Crystal record: LuSi2NbO8 (I-4m2)

The starting structure is that of HfSiO4 (I4_1/amd), with Hf replaced by equal parts of Lu and Nb in one ordered arrangement.

VASP relaxed the cell in PBEsol, with PBE PAW potentials (O, Si, Nb_sv, Lu_3), a 520 eV cutoff, Gaussian smearing of 0.02 eV. That geometry also served for the hybrid HSE06@PBE (GPAW). A copy was also relaxed with the machine-learned potential SevenNet-l3i5+D3(BJ).

Computing times, on virtual CPUs of a shared server
Method | k-points | One run
PBEsol (VASP) | 5×5×5 | not given
SCAN (GPAW) | 5×5×5 | 9.2 min on 8 CPUs
HSE06@PBE (GPAW) | 3×3×3 | 1.8 min on 4 CPUs
SevenNet-l3i5+D3(BJ) | n/a | 1.2 s on 1 CPU
One run is the wall time to compute the 12-atom cell from scratch, at fixed geometry with those k-points, plus any analysis of its bands, orbitals and charges, which differs between methods.

PBEsol (VASP): With the Lu_3 pseudopotential, Lu's bonds to O and F come out up to about 1% shorter than in all-electron runs with the same functional, and volumes up to 4% smaller.

Band gap (eV): PBEsol gives 2.84, HSE06@PBE gives 4.97
Formation energy (eV/atom): PBEsol gives −3.062, SevenNet-l3i5+D3(BJ) gives −2.959
Volume per atom (Å³): PBEsol gives 10.73, SevenNet-l3i5+D3(BJ) gives 10.94
Mean static permittivity: PBEsol gives 13.7
Bulk modulus (GPa): PBEsol gives 219, SevenNet-l3i5+D3(BJ) gives 225
Harmonic-mean electron mass (m_e): PBEsol gives 2.012

In PBEsol the gap is indirect; the valence edge is mainly O p; the conduction edge is mainly Nb d.

At 0 K, PBEsol finds no imaginary vibration at the zone centre.

The crystal is tetragonal (I-4m2). Its primitive cell in POSCAR format:
LuSi2NbO8
1.0
3.2961 -3.2961 2.9632
-3.2961 3.2961 2.9632
-3.2961 -3.2961 -2.9632
O Si Nb Lu
8 2 1 1
Direct
0.1326 0.3263 0.8062
0.059 0.7365 0.6775
0.059 0.3815 0.3225
0.5201 0.3263 0.1938
0.6737 0.4799 0.8062
0.6185 0.941 0.6775
0.2635 0.941 0.3225
0.6737 0.8674 0.1938
0.25 0.75 0.5
0.5 0.5 0
0.75 0.25 0.5
0 0 0

Lu has 8 O at 2.15 to 2.32 Å; Nb has 8 O at 2.07 to 2.17 Å; Si has 4 O at 1.63 to 1.64 Å.